Relaxed structures: MgO

The outermost plane of Mg on both faces of a (110) film of MgO was replaced by Ni or Zn. The film has 14 atoms in its cell. They relaxed, at the in-plane lattice that an earlier step gave it.

A (110) film of MgO, about 10 Å thick, relaxed in PBE (VASP):
14
Lattice="3.003 0 0 0 4.2469 0 0 0 22.0091" pbc="T T F"
O 1.502 0 6.543
Mg 1.502 2.123 6.633
Mg 0 0 7.923
O 0 2.123 7.981
O 1.502 0 9.509
Mg 1.502 2.123 9.525
Mg 0 0 11.005
O 0 2.123 11.005
O 1.502 0 12.5
Mg 1.502 2.123 12.484
O 0 2.123 14.028
Mg 0 0 14.086
Mg 1.502 2.123 15.376
O 1.502 0 15.466

A (110) film of MgO, about 10 Å thick, with Ni for the outermost Mg, spin-polarized, relaxed in PBE (VASP):
14
Lattice="3.003 0 0 0 4.2469 0 0 0 21.9218" pbc="T T F"
O 1.502 0 6.523
Ni 1.502 2.123 6.601
Mg 0 0 7.857
O 0 2.123 7.955
O 1.502 0 9.467
Mg 1.502 2.123 9.484
Mg 0 0 10.961
O 0 2.123 10.961
Mg 1.502 2.123 12.438
O 1.502 0 12.455
O 0 2.123 13.966
Mg 0 0 14.065
Ni 1.502 2.123 15.32
O 1.502 0 15.399

A (110) film of MgO, about 10 Å thick, with Zn for the outermost Mg, relaxed in PBE (VASP):
14
Lattice="3.003 0 0 0 4.2469 0 0 0 21.9218" pbc="T T F"
O 1.502 0 6.511
Zn 1.502 2.123 6.515
Mg 0 0 7.881
O 0 2.123 7.968
O 1.502 0 9.464
Mg 1.502 2.123 9.48
Mg 0 0 10.961
O 0 2.123 10.961
Mg 1.502 2.123 12.442
O 1.502 0 12.458
Mg 0 0 14.041
O 0 2.123 13.954
O 1.502 0 15.411
Zn 1.502 2.123 15.407
